Computed properties of Fe2Co3PtNi2 (Pmm2)

The starting structure is that of Ni3Fe (Pm-3m), with 1/2 of the Ni replaced by Co and 1/6 of the Ni replaced by Pt in one ordered arrangement.

Structure relaxed by r2SCAN in our DFT code. Relaxed separately: the hybrid HSE06 (our DFT code) and PBEsol (our DFT code).

Computing times, on virtual CPUs of a shared AMD EPYC server
Method | k-points | One run
r2SCAN (our DFT code) | 10×7×7 | 3.7 min on 1 CPU
PBEsol (our DFT code) | 10×7×7 | 2.5 min on 1 CPU
OFR2 (VASP) | 10×7×7 | not given
r2SCAN+rVV10 (our DFT code) | 10×7×7 | 3 min on 1 CPU
HSE06 (our DFT code) | 8×6×6 | 2.4 min on 12 CPUs
HSE12s (our DFT code) | 8×6×6 | 2.9 min on 12 CPUs
PBEsol+DMFT (w2dynamics) | 10×8×8 | not given
One run is the wall time to compute the 8-atom cell from scratch, at fixed geometry with those k-points, plus any analysis of its bands, orbitals and charges, which differs between methods. DMFT's k-points and times are for primitive cells, which can have fewer atoms, and one run covers its bands and all the iterations of its loop.

r2SCAN tends to overstate a metal's moments. HSE06 tends to make a metal's bands too wide and its moments too large, so a GGA is often nearer to measurement. The density of states is a broadened average over interpolated bands, and can be 20% or more from the value at the Fermi level itself. Bulk Fe2Co3PtNi2 was computed with parallel spins. At its relaxed geometry under PBEsol, one antiparallel start ends about 50 meV per magnetic atom higher, and no other order was tried.

Property | r2SCAN | HSE06 | PBEsol
Formation energy (eV/atom) | −0.121 | −0.274 | −0.058
Spin moment per atom (μB) | 1.66 | 1.82 | 1.47
Volume per atom (Å³) | 11.68 | 12.40 | 11.28
Bulk modulus (GPa) | 210 | n/a | 234
Density of states at E_F (states/eV per atom) | 0.57 | 0.25 | 0.86
Shear modulus (GPa) | 83 | n/a | 104

It has no band gap in r2SCAN, and the states at the Fermi level are mainly Co d and Ni d. It has none in HSE06 either. The force field EAM disagrees on the shear modulus, giving 55 GPa. Dynamical mean-field theory (PBEsol+DMFT in w2dynamics; U = 7.3 eV and J = 0.88 eV on Co d; U = 6.6 eV and J = 0.82 eV on Fe d; U = 8.5 eV and J = 0.93 eV on Ni d) describes the paramagnet at 600 K. Such results depend on U and J. The paramagnet is a bad metal, in which d electrons of Fe scatter too strongly to form quasiparticles, so it has no mass enhancement. It has unscreened d moments of up to 2.4 μB.

At 0 K, PBEsol finds no imaginary vibration at the zone centre.

data_Fe2Co3PtNi2
_symmetry_space_group_name_H-M 'Pmm2'
_symmetry_Int_Tables_number 25
_cell_length_a 3.498
_cell_length_b 5.152
_cell_length_c 5.187
_cell_angle_alpha 90
_cell_angle_beta 90
_cell_angle_gamma 90
loop_
_atom_site_label
_atom_site_fract_x
_atom_site_fract_y
_atom_site_fract_z
Fe1 0 0 0.0094
Fe2 0 0.5 0.4967
Co1 0.5 0.2436 0.2563
Co2 0 0 0.5025
Ni1 0.5 0.24 0.742
Pt1 0 0.5 0.9947